Relaxed structures: InSe

In InSe at 2 GPa, every Se atom was replaced by S or Te. Each began in the structure of InSe, and the atoms and the lattice relaxed at 2 GPa within its symmetry.

InSe (P63/mmc), at 2 GPa, relaxed in PBE+D3(BJ) (VASP):
{"group": "P6_3/mmc", "cell": {"a": 3.967, "c": 16.311}, "sites": [["In", "4f", "1/3", "2/3", 0.1654], ["Se", "4f", "1/3", "2/3", 0.5853]]}

InS (P63/mmc), at 2 GPa, relaxed in PBE+D3(BJ) (VASP):
{"group": "P6_3/mmc", "cell": {"a": 3.825, "c": 15.735}, "sites": [["In", "4f", "1/3", "2/3", 0.1621], ["S", "4f", "1/3", "2/3", 0.586]]}

InTe (P63/mmc), at 2 GPa, relaxed in PBE+D3(BJ) (VASP):
{"group": "P6_3/mmc", "cell": {"a": 4.224, "c": 17.12}, "sites": [["In", "4f", "1/3", "2/3", 0.1697], ["Te", "4f", "1/3", "2/3", 0.586]]}
